Relaxed structures: Ba2MnVSb4

Biaxial strain was applied to Ba2MnVSb4 in the (001) plane. Positive strain is tensile. The atoms and the rest of the lattice relaxed, so that the only stress is the imposed one.

Ba2MnVSb4 (I-4m2), -1.5% biaxial strain in the (001) plane, spin-polarized, not the ground state, relaxed in PBEsol (doubtful):
{"group": "I-4m2", "cell": {"a": 4.281, "c": 24.806}, "sites": [["Ba", "4e", 0, 0, 0.1146], ["Mn", "2d", 0, 0.5, 0.75], ["Sb", "4e", 0, 0, 0.3161], ["Sb", "4f", 0, 0.5, 0.0002], ["V", "2c", 0, 0.5, 0.25]]}

Ba2MnVSb4 (I-4m2), +1.5% biaxial strain in the (001) plane, spin-polarized, not the ground state, relaxed in PBEsol:
{"group": "I-4m2", "cell": {"a": 4.411, "c": 23.779}, "sites": [["Ba", "4e", 0, 0, 0.1143], ["Mn", "2d", 0, 0.5, 0.75], ["Sb", "4e", 0, 0, 0.3123], ["Sb", "4f", 0, 0.5, 0.0002], ["V", "2c", 0, 0.5, 0.25]]}

Ba2MnVSb4 (I-4m2), +3% biaxial strain in the (001) plane, spin-polarized, not the ground state, relaxed in PBEsol:
{"group": "I-4m2", "cell": {"a": 4.476, "c": 23.413}, "sites": [["Ba", "4e", 0, 0, 0.1149], ["Mn", "2d", 0, 0.5, 0.75], ["Sb", "4e", 0, 0, 0.3118], ["Sb", "4f", 0, 0.5, 0.0002], ["V", "2c", 0, 0.5, 0.25]]}

Ba2MnVSb4 (I-4m2), +3% biaxial strain in the (001) plane, other dimensions held, spin-polarized, not the ground state, relaxed in PBEsol:
{"group": "I-4m2", "cell": {"a": 4.476, "c": 24.157}, "sites": [["Ba", "4e", 0, 0, 0.1135], ["Mn", "2d", 0, 0.5, 0.75], ["Sb", "4e", 0, 0, 0.3107], ["Sb", "4f", 0, 0.5, 0.0001], ["V", "2c", 0, 0.5, 0.25]]}
